Relaxed structures: LiNiO2

The amount of Ge in LiNiO2 was varied, by putting it in place of one Ni atom in cells of 32 and 16 atoms. In each cell the atoms and the lattice relaxed.

Ge substituting for Ni in LiNiO2 (I41/amd), 12.5% Ge, spin-polarized, relaxed in PBE (VASP):
{"group": "I-42m", "cell": {"a": 5.687, "c": 16.82}, "sites": [["Ge", "2a", 0, 0, 0], ["Li", "4c", 0, 0.5, 0], ["Li", "4e", 0, 0, 0.2535], ["Li", "8i", 0.2458, 0.2458, 0.3686], ["Ni", "2b", 0, 0, 0.5], ["Ni", "4d", 0, 0.5, 0.25], ["Ni", "8i", 0.2497, 0.2497, 0.6266], ["O", "4e", 0, 0, 0.1134], ["O", "4e", 0, 0, 0.3832], ["O", "8h", 0, 0.5, 0.1374], ["O", "8i", 0.2404, 0.2404, 0.0131], ["O", "8i", 0.2496, 0.2496, 0.7392]]}

Ge substituting for Ni in LiNiO2 (I41/amd), 25% Ge, spin-polarized, relaxed in PBE (VASP):
16
Lattice="-2.0215 2.0215 -4.2177 2.0215 -2.0215 -4.2177 -4.0435 -4.0435 0" pbc="T T T"
O 0 0 -6.531
O -2.022 -2.022 -6.178
O -4.125 -2.024 -4.415
O 0.081 -2.02 -4.415
Ni -2.022 -2.022 -4.218
Li 0 0 -4.218
O -2.024 -4.125 -4.021
O -2.02 0.081 -4.021
O -2.022 -2.022 -2.258
Ni -2.016 -4.038 -2.109
Li -0.047 -2.068 -2.109
Li -3.997 -1.975 -2.109
Ni -2.027 -0.006 -2.109
O 0 0 -1.905
Li -2.022 -2.022 0
Ge 0 0 0
